Relaxed structures: WReS4

In WReS4, every Re atom was replaced by Nb, Mo, Sn or Ta. Each began in the structure of WReS4, and the atoms and the lattice relaxed within its symmetry.

WTaS4 (P-6m2), held on the lattice of WReS4, relaxed in rev-vdW-DF2 (VASP):
{"group": "P-6m2", "cell": {"a": 3.18, "c": 12.202}, "sites": [["S", "2g", 0, 0, 0.3677], ["S", "2h", "1/3", "2/3", 0.1287], ["Ta", "1d", "1/3", "2/3", 0.5], ["W", "1a", 0, 0, 0]]}
